Y2Sc4AlInN8 (Fmmm)

Y2Sc4AlInN8 was modelled from YSc3N4 (Pmmm; itself made from ScN by substitution) by replacing 33.3% of the Sc by Al in an ordered pattern, then replacing 50% of the Al by In in an ordered pattern.

Structure relaxed by LDA in the program VASP. Relaxed separately: the machine-learned potential MACE-MPA-0.

Computing times, on virtual CPUs of a shared server
Method | k-points | One run
LDA (VASP) | 5×5×5 | 3.9 min on 2 CPUs
MACE-MPA-0 | n/a | under 1 s on 1 CPU
One run is the wall time to compute the 16-atom cell from scratch, at fixed geometry with those k-points, plus any analysis of its bands, orbitals and charges, which differs between methods.

{"space_group": "Fmmm (No. 69)", "abc_angstrom": [6.375, 9.174, 12.649], "angles": [90, 90, 90], "sites": [["N", "8h", 0, 0.234, 0], ["N", "8c", 0, 0.25, 0.25], ["N", "16n", 0.2379, 0, 0.1171], ["In", "4b", 0, 0, 0.5], ["Al", "4a", 0, 0, 0], ["Sc", "16j", 0.25, 0.25, 0.1208], ["Y", "8i", 0, 0, 0.2513]]}

Y has 6 N at 2.28 to 2.36 Å; Sc has 6 N at 2.21 to 2.30 Å; Al has 6 N at 2.12 to 2.15 Å.

Band gap (eV): LDA gives 0.45
Formation energy (eV/atom): LDA gives −1.786, MACE-MPA-0 gives −1.440
Volume per atom (Å³): LDA gives 11.56, MACE-MPA-0 gives 12.15
Bulk modulus (GPa): MACE-MPA-0 gives 182
Harmonic-mean electron mass (m_e): LDA gives 0.243
Harmonic-mean hole mass (m_e): LDA gives 0.41

In LDA the gap is direct in this ordered cell; the valence edge is mainly N p; the conduction edge is mainly Sc d.

At 0 K, MACE-MPA-0 finds no imaginary vibration in a supercell of 64 atoms.